Relaxed structures: MgYCu4

In MgYCu4, every Y atom was replaced by Sc, In or Sn. Each began in the structure of MgYCu4, and the atoms and the lattice relaxed within its symmetry.

MgYCu4 (F-43m), relaxed in MS-B86bl (VASP):
{"group": "F-43m", "cell": {"a": 7.184}, "sites": [["Cu", "16e", 0.1237, 0.1237, 0.6237], ["Mg", "4c", 0.25, 0.25, 0.25], ["Y", "4a", 0, 0, 0]]}

MgYCu4 (F-43m), relaxed in HISS (our DFT code):
{"group": "F-43m", "cell": {"a": 7.255}, "sites": [["Cu", "16e", 0.1235, 0.1235, 0.6235], ["Mg", "4c", 0.25, 0.25, 0.25], ["Y", "4a", 0, 0, 0]]}

MgScCu4 (F-43m), relaxed in LDA (Quantum ESPRESSO):
{"group": "F-43m", "cell": {"a": 6.875}, "sites": [["Cu", "16e", 0.1245, 0.1245, 0.6245], ["Mg", "4c", 0.25, 0.25, 0.25], ["Sc", "4a", 0, 0, 0]]}

MgScCu4 (F-43m), relaxed in MS-B86bl (VASP):
{"group": "F-43m", "cell": {"a": 7.026}, "sites": [["Cu", "16e", 0.1245, 0.1245, 0.6245], ["Mg", "4c", 0.25, 0.25, 0.25], ["Sc", "4a", 0, 0, 0]]}

MgScCu4 (F-43m), relaxed in HISS (our DFT code):
{"group": "F-43m", "cell": {"a": 7.087}, "sites": [["Cu", "16e", 0.1244, 0.1244, 0.6244], ["Mg", "4c", 0.25, 0.25, 0.25], ["Sc", "4a", 0, 0, 0]]}

MgInCu4 (F-43m), relaxed in r2SCAN+SOC (our DFT code):
{"group": "F-43m", "cell": {"a": 6.983}, "sites": [["Cu", "16e", 0.1247, 0.1247, 0.6247], ["In", "4a", 0, 0, 0], ["Mg", "4c", 0.25, 0.25, 0.25]]}

MgInCu4 (F-43m), relaxed in MS-B86bl (VASP):
{"group": "F-43m", "cell": {"a": 6.996}, "sites": [["Cu", "16e", 0.1247, 0.1247, 0.6247], ["In", "4a", 0, 0, 0], ["Mg", "4c", 0.25, 0.25, 0.25]]}

MgInCu4 (F-43m), relaxed in HISS (our DFT code):
{"group": "F-43m", "cell": {"a": 7.057}, "sites": [["Cu", "16e", 0.1248, 0.1248, 0.6248], ["In", "4a", 0, 0, 0], ["Mg", "4c", 0.25, 0.25, 0.25]]}

MgSnCu4 (F-43m), relaxed in LDA (Quantum ESPRESSO):
{"group": "F-43m", "cell": {"a": 6.882}, "sites": [["Cu", "16e", 0.1246, 0.1246, 0.6246], ["Mg", "4c", 0.25, 0.25, 0.25], ["Sn", "4a", 0, 0, 0]]}

MgSnCu4 (F-43m), relaxed in r2SCAN+SOC (our DFT code):
{"group": "F-43m", "cell": {"a": 6.989}, "sites": [["Cu", "16e", 0.1245, 0.1245, 0.6245], ["Mg", "4c", 0.25, 0.25, 0.25], ["Sn", "4a", 0, 0, 0]]}

MgSnCu4 (F-43m), relaxed in MS-B86bl (VASP):
{"group": "F-43m", "cell": {"a": 6.996}, "sites": [["Cu", "16e", 0.1245, 0.1245, 0.6245], ["Mg", "4c", 0.25, 0.25, 0.25], ["Sn", "4a", 0, 0, 0]]}

MgSnCu4 (F-43m), relaxed in HSE06 (our DFT code):
{"group": "F-43m", "cell": {"a": 7.06}, "sites": [["Cu", "16e", 0.1244, 0.1244, 0.6244], ["Mg", "4c", 0.25, 0.25, 0.25], ["Sn", "4a", 0, 0, 0]]}

MgSnCu4 (F-43m), relaxed in HISS (our DFT code):
{"group": "F-43m", "cell": {"a": 7.043}, "sites": [["Cu", "16e", 0.1244, 0.1244, 0.6244], ["Mg", "4c", 0.25, 0.25, 0.25], ["Sn", "4a", 0, 0, 0]]}

MgScCu4 (F-43m), held on the lattice of MgYCu4, relaxed in r2SCAN (our DFT code):
{"group": "F-43m", "cell": {"a": 7.168}, "sites": [["Cu", "16e", 0.1245, 0.1245, 0.6245], ["Mg", "4c", 0.25, 0.25, 0.25], ["Sc", "4a", 0, 0, 0]]}

MgScCu4 (F-43m), held on the lattice of MgYCu4, relaxed in PBEsol (our DFT code):
{"group": "F-43m", "cell": {"a": 7.12}, "sites": [["Cu", "16e", 0.1246, 0.1246, 0.6246], ["Mg", "4c", 0.25, 0.25, 0.25], ["Sc", "4a", 0, 0, 0]]}

MgScCu4 (F-43m), held on the lattice of MgYCu4, relaxed in LDA (Quantum ESPRESSO):
{"group": "F-43m", "cell": {"a": 7.029}, "sites": [["Cu", "16e", 0.1245, 0.1245, 0.6245], ["Mg", "4c", 0.25, 0.25, 0.25], ["Sc", "4a", 0, 0, 0]]}

MgScCu4 (F-43m), held on the lattice of MgYCu4, relaxed in r2SCAN+SOC (our DFT code):
{"group": "F-43m", "cell": {"a": 7.168}, "sites": [["Cu", "16e", 0.1245, 0.1245, 0.6245], ["Mg", "4c", 0.25, 0.25, 0.25], ["Sc", "4a", 0, 0, 0]]}

MgScCu4 (F-43m), held on the lattice of MgYCu4, relaxed in MS-B86bl (VASP):
{"group": "F-43m", "cell": {"a": 7.184}, "sites": [["Cu", "16e", 0.1244, 0.1244, 0.6244], ["Mg", "4c", 0.25, 0.25, 0.25], ["Sc", "4a", 0, 0, 0]]}

MgScCu4 (F-43m), held on the lattice of MgYCu4, relaxed in HSE06 (our DFT code):
{"group": "F-43m", "cell": {"a": 7.253}, "sites": [["Cu", "16e", 0.1245, 0.1245, 0.6245], ["Mg", "4c", 0.25, 0.25, 0.25], ["Sc", "4a", 0, 0, 0]]}

MgScCu4 (F-43m), held on the lattice of MgYCu4, relaxed in HISS (our DFT code):
{"group": "F-43m", "cell": {"a": 7.254}, "sites": [["Cu", "16e", 0.1245, 0.1245, 0.6245], ["Mg", "4c", 0.25, 0.25, 0.25], ["Sc", "4a", 0, 0, 0]]}
